Relaxed structures: Ti2Nb2CN3

The amount of O in Ti2Nb2CN3 was varied, by putting it in place of one N atom (next to 3 Nb and 3 Ti) in cells of 32 and 16 atoms. In each cell the atoms and the lattice relaxed.

Ti2Nb2CN3 (C2/m), relaxed in HSE06:
{"group": "C2/m", "cell": {"a": 10.108, "b": 3.054, "c": 5.333, "beta": 99.92}, "sites": [["C", "2a", 0, 0, 0], ["N", "2d", 0, 0.5, 0.5], ["N", "4i", 0.2472, 0, 0.755], ["Nb", "4i", 0.118, 0, 0.3564], ["Ti", "4i", 0.1214, 0.5, 0.8822]]}

O substituting for N (next to 3 Nb and 3 Ti) in Ti2Nb2CN3 (C2/m), 8.33% O, relaxed in r2SCAN:
32
Lattice="5.0993 -4.6121 -0.0039 4.1701 1.5397 5.2832 -0.9294 -6.1474 5.282" pbc="T T T"
Ti 3.73 -3.073 0.613
N 2.342 -1.543 1.295
Nb 5.998 -4.604 1.88
Nb 0.885 -3.103 1.879
N 4.623 -6.154 2.637
N 4.619 -3.085 2.643
Nb 3.285 -4.578 3.393
Nb 3.29 -1.528 3.404
N 1.842 -6.147 3.968
N 6.926 -4.613 3.998
N 1.81 -3.063 3.999
Ti 5.492 -6.14 4.591
Ti 0.43 -4.615 4.671
Ti 5.531 -3.078 4.67
C 4.171 -7.687 5.298
C -0.915 -6.136 5.278
C 4.186 -4.624 5.281
C 4.164 -1.534 5.287
Ti 2.816 -6.143 5.914
Ti 7.971 -4.556 5.891
Ti 2.855 -3.13 5.869
O 6.494 -6.145 6.58
N 1.434 -4.595 6.572
N 6.539 -3.087 6.567
Nb 4.99 -7.769 7.186
Nb 5.001 -4.518 7.196
N 3.734 -6.146 7.909
N 3.665 -3.054 7.923
Nb 7.477 -6.161 8.73
Nb 2.364 -4.618 8.677
N 5.993 -7.686 9.254
Ti 4.6 -6.143 9.927

O substituting for N (next to 3 Nb and 3 Ti) in Ti2Nb2CN3 (C2/m), 8.33% O, relaxed in PBEsol:
32
Lattice="5.0637 -4.5769 -0.0105 4.1366 1.5306 5.2323 -0.931 -6.1019 5.2356" pbc="T T T"
Ti 3.694 -3.055 0.608
N 2.332 -1.532 1.27
Nb 5.978 -4.571 1.89
Nb 0.893 -3.074 1.886
N 4.588 -6.107 2.6
N 4.581 -3.06 2.615
Nb 3.236 -4.557 3.333
Nb 3.243 -1.506 3.345
N 1.814 -6.103 3.943
N 6.866 -4.576 3.973
N 1.792 -3.036 3.968
Ti 5.453 -6.088 4.537
Ti 0.431 -4.584 4.622
Ti 5.498 -3.055 4.616
C 4.136 -7.631 5.245
C -0.918 -6.093 5.233
C 4.146 -4.583 5.227
C 4.135 -1.521 5.234
Ti 7.904 -4.52 5.828
Ti 2.822 -3.101 5.817
Ti 2.783 -6.094 5.863
O 6.442 -6.1 6.508
N 1.418 -4.559 6.5
N 6.488 -3.062 6.493
Nb 4.962 -7.706 7.139
Nb 4.975 -4.487 7.148
N 3.699 -6.097 7.834
N 3.632 -3.03 7.851
Nb 7.402 -6.103 8.627
Nb 2.311 -4.585 8.568
N 5.938 -7.625 9.171
Ti 4.568 -6.094 9.832

O substituting for N (next to 3 Nb and 3 Ti) in Ti2Nb2CN3 (C2/m), 8.33% O, relaxed in HSE06:
32
Lattice="5.0682 -4.5865 -0.0048 4.1431 1.5304 5.25 -0.9238 -6.1124 5.2498" pbc="T T T"
Ti 3.715 -3.047 0.603
N 2.331 -1.537 1.285
Nb 5.959 -4.582 1.865
Nb 0.879 -3.089 1.869
N 4.591 -6.117 2.623
N 4.592 -3.069 2.623
Nb 3.264 -4.543 3.374
Nb 3.272 -1.522 3.379
N 1.829 -6.11 3.942
N 6.88 -4.588 3.972
N 1.79 -3.045 3.976
Ti 5.448 -6.112 4.563
Ti 0.418 -4.583 4.647
Ti 5.491 -3.062 4.643
C -0.909 -6.096 5.246
C 4.163 -4.603 5.247
C 4.146 -7.642 5.266
C 4.138 -1.526 5.255
Ti 2.843 -3.119 5.827
Ti 2.806 -6.112 5.875
Ti 7.93 -4.528 5.852
O 6.454 -6.11 6.546
N 1.429 -4.569 6.531
N 6.502 -3.07 6.525
Nb 4.957 -7.725 7.138
Nb 4.967 -4.492 7.15
N 3.711 -6.112 7.862
N 3.639 -3.038 7.872
Nb 2.353 -4.595 8.627
Nb 7.433 -6.13 8.675
N 5.951 -7.645 9.196
Ti 4.561 -6.106 9.868

O substituting for N (next to 3 Nb and 3 Ti) in Ti2Nb2CN3 (C2/m), 16.7% O, relaxed in r2SCAN:
16
Lattice="-5.103 1.5423 0.0007 -0.0025 6.1611 -0.0049 0.9286 3.0844 -5.289" pbc="T T T"
C -4.133 4.629 -5.28
C 0.918 6.161 -5.274
Ti -0.384 4.572 -4.684
Ti -0.392 7.749 -4.694
O -1.844 6.165 -3.988
N -1.803 9.251 -4.011
Nb -3.33 4.54 -3.372
Nb -3.33 7.803 -3.385
N -4.628 6.178 -2.664
N 0.4 7.688 -2.647
Nb -0.873 3.083 -1.883
Nb -0.884 6.152 -1.836
N -2.343 1.544 -1.296
N -2.347 4.618 -1.301
Ti -3.766 3.098 -0.685
Ti -3.748 6.157 -0.636

O substituting for N (next to 3 Nb and 3 Ti) in Ti2Nb2CN3 (C2/m), 16.7% O, relaxed in PBEsol:
16
Lattice="-5.0652 1.5352 0.0081 -0.0068 6.1181 -0.0067 0.9274 3.0638 -5.2434" pbc="T T T"
C -4.096 4.602 -5.229
C 0.918 6.119 -5.232
Ti -0.384 4.536 -4.64
Ti -0.394 7.696 -4.64
O -1.828 6.125 -3.966
N -1.788 9.192 -3.986
Nb -3.286 4.515 -3.304
Nb -3.285 7.754 -3.314
N -4.577 6.138 -2.638
N 0.381 7.638 -2.628
Nb -0.9 3.084 -1.899
Nb -0.894 6.08 -1.847
N -2.316 1.529 -1.269
N -2.345 4.59 -1.257
Ti -3.728 3.081 -0.706
Ti -3.707 6.121 -0.626

O substituting for N (next to 3 Nb and 3 Ti) in Ti2Nb2CN3 (C2/m), 16.7% O, relaxed in HSE06:
16
Lattice="-5.0689 1.5324 0.0008 -0.0007 6.127 -0.0054 0.9236 3.068 -5.2599" pbc="T T T"
C -4.101 4.602 -5.25
C 0.911 6.129 -5.243
Ti -0.372 4.547 -4.663
Ti -0.378 7.707 -4.676
O -1.828 6.13 -3.96
N -1.786 9.199 -3.988
Nb -3.312 4.519 -3.358
Nb -3.307 7.753 -3.374
N -4.602 6.144 -2.647
N 0.405 7.643 -2.635
Nb -0.854 3.056 -1.87
Nb -0.876 6.129 -1.823
N -2.334 1.54 -1.288
N -2.329 4.59 -1.299
Ti -3.752 3.082 -0.67
Ti -3.732 6.117 -0.63
